HfZr2SnS8 (C2/m)

HfZr2SnS8 was modelled from HfTi2SnS8 (C2/m; itself made from SnS2 by substitution) by replacing Ti by Zr.

Method
The geometry is from PBE (VASP, 450 eV cutoff) under symmetry constraints. Single-point runs followed with SCAN (VASP). Values from the machine-learned potential PET-OMAD-S follow a separate relaxation.

Computing times, on virtual CPUs of a shared server
Method | k-points | One run
PBE (VASP) | 5×5×5 | 5.2 min on 2 CPUs
SCAN (VASP) | 5×5×5 | 4.6 min on 8 CPUs
PET-OMAD-S | n/a | under 1 s on 1 CPU
One run is the wall time to compute the 12-atom cell from scratch, at fixed geometry with those k-points, plus any analysis of its bands, orbitals and charges, which differs between methods.

The formation energy's elemental references include the S8 molecule.

Properties
Band gap (eV): PBE gives 0.00, SCAN gives 0.11
Formation energy (eV/atom): PBE gives −1.207, PET-OMAD-S gives −1.258
Volume per atom (Å³): PBE gives 24.09, PET-OMAD-S gives 22.66
Bulk modulus (GPa): PET-OMAD-S gives 41

It has no band gap in PBE.

Stability
At 0 K, PET-OMAD-S finds no imaginary vibration at the zone centre.

Structure
The crystal is monoclinic (C2/m). Its primitive cell in fractional coordinates:
a, b, c = 7.385, 7.385, 7.422 Å; α, β, γ = 119.5°, 119.5°, 60.3°
S 0.2515 0.2515 0.2438
S 0.7387 0.254 0.2423
S 0.254 0.7387 0.2423
S 0.2564 0.2564 0.7649
S 0.7485 0.7485 0.7562
S 0.2613 0.746 0.7577
S 0.746 0.2613 0.7577
S 0.7436 0.7436 0.2351
Zr 0 0.5 0
Zr 0.5 0 0
Sn 0.5 0.5 0.5
Hf 0.5 0.5 0

Hf has 6 S at 2.56 Å; Zr has 6 S at 2.58 to 2.59 Å; Sn has 6 S at 2.61 Å.